Relaxed structures: ScGe2SbTe5

In ScGe2SbTe5, every Sc atom was replaced by Ga or In. Each began in the structure of ScGe2SbTe5, and the atoms and the lattice relaxed within its symmetry.

GaGe2SbTe5 (P3m1), held on the lattice of ScGe2SbTe5, relaxed in rev-vdW-DF2 (VASP):
{"group": "P3m1", "cell": {"a": 4.215, "c": 17.061}, "sites": [["Ga", "1a", 0, 0, 0.6783], ["Ge", "1b", "1/3", "2/3", 0.0977], ["Ge", "1c", "2/3", "1/3", 0.8905], ["Sb", "1a", 0, 0, 0.321], ["Te", "1a", 0, 0, 0.996], ["Te", "1b", "1/3", "2/3", 0.4248], ["Te", "1b", "1/3", "2/3", 0.7933], ["Te", "1c", "2/3", "1/3", 0.1996], ["Te", "1c", "2/3", "1/3", 0.5986]]}
